Relaxed structures: Ca4Mg

In Ca4Mg, every Mg atom was replaced by Ag, Cd or In. Each began in the structure of Ca4Mg, and the atoms and the lattice relaxed within its symmetry.

Ca4Mg (I4/m), relaxed in TM (VASP) (doubtful: the k-mesh, or the interpolation on it, may be too coarse):
{"group": "I4/m", "cell": {"a": 9.621, "c": 4.01}, "sites": [["Ca", "8h", 0.0807, 0.2751, 0.5], ["Mg", "2a", 0, 0, 0]]}

Ca4Mg (I4/m), relaxed in HSE06 (our DFT code) (doubtful: the k-mesh, or the interpolation on it, may be too coarse):
{"group": "I4/m", "cell": {"a": 9.978, "c": 3.953}, "sites": [["Ca", "8h", 0.0798, 0.727, 0.5], ["Mg", "2a", 0, 0, 0]]}

Ca4Mg (I4/m), relaxed in LDA (CP2K) (doubtful: the k-mesh, or the interpolation on it, may be too coarse):
{"group": "I4/m", "cell": {"a": 9.55, "c": 3.985}, "sites": [["Ca", "8h", 0.0806, 0.2753, 0.5], ["Mg", "2a", 0, 0, 0]]}

Ca4Ag (I4/m), relaxed in PBEsol (our DFT code):
{"group": "I4/m", "cell": {"a": 9.522, "c": 3.735}, "sites": [["Ag", "2a", 0, 0, 0], ["Ca", "8h", 0.0692, 0.7406, 0.5]]}

Ca4Ag (I4/m), relaxed in HSE06 (our DFT code) (doubtful: the k-mesh, or the interpolation on it, may be too coarse):
{"group": "I4/m", "cell": {"a": 9.736, "c": 3.879}, "sites": [["Ag", "2a", 0, 0, 0], ["Ca", "8h", 0.0697, 0.2604, 0.5]]}

Ca4Ag (I4/m), relaxed in LDA (CP2K):
{"group": "I4/m", "cell": {"a": 9.409, "c": 3.676}, "sites": [["Ag", "2a", 0, 0, 0], ["Ca", "8h", 0.0683, 0.741, 0.5]]}

Ca4Cd (I4/m), relaxed in PBEsol (our DFT code) (doubtful: two programs disagree under PBEsol):
{"group": "I4/m", "cell": {"a": 9.52, "c": 3.882}, "sites": [["Ca", "8h", 0.073, 0.7344, 0.5], ["Cd", "2a", 0, 0, 0]]}

Ca4Cd (I4/m), relaxed in HSE06 (our DFT code) (doubtful: the k-mesh, or the interpolation on it, may be too coarse):
{"group": "I4/m", "cell": {"a": 9.896, "c": 3.878}, "sites": [["Ca", "8h", 0.0735, 0.7342, 0.5], ["Cd", "2a", 0, 0, 0]]}

Ca4Cd (I4/m), relaxed in LDA (CP2K) (doubtful: the k-mesh, or the interpolation on it, may be too coarse):
{"group": "I4/m", "cell": {"a": 9.417, "c": 3.832}, "sites": [["Ca", "8h", 0.0724, 0.265, 0.5], ["Cd", "2a", 0, 0, 0]]}

Ca4In (I4/m), relaxed in PBEsol (our DFT code) (doubtful: the k-mesh, or the interpolation on it, may be too coarse):
{"group": "I4/m", "cell": {"a": 9.647, "c": 3.788}, "sites": [["Ca", "8h", 0.0737, 0.2667, 0.5], ["In", "2a", 0, 0, 0]]}

Ca4In (I4/m), relaxed in TM (VASP) (doubtful: the k-mesh, or the interpolation on it, may be too coarse):
{"group": "I4/m", "cell": {"a": 9.669, "c": 3.813}, "sites": [["Ca", "8h", 0.0745, 0.7318, 0.5], ["In", "2a", 0, 0, 0]]}

Ca4In (I4/m), relaxed in HSE06 (our DFT code) (doubtful: the k-mesh, or the interpolation on it, may be too coarse):
{"group": "I4/m", "cell": {"a": 9.731, "c": 3.982}, "sites": [["Ca", "8h", 0.0717, 0.2652, 0.5], ["In", "2a", 0, 0, 0]]}

Ca4In (I4/m), relaxed in LDA (CP2K) (doubtful: the k-mesh, or the interpolation on it, may be too coarse):
{"group": "I4/m", "cell": {"a": 9.541, "c": 3.737}, "sites": [["Ca", "8h", 0.0719, 0.2648, 0.5], ["In", "2a", 0, 0, 0]]}
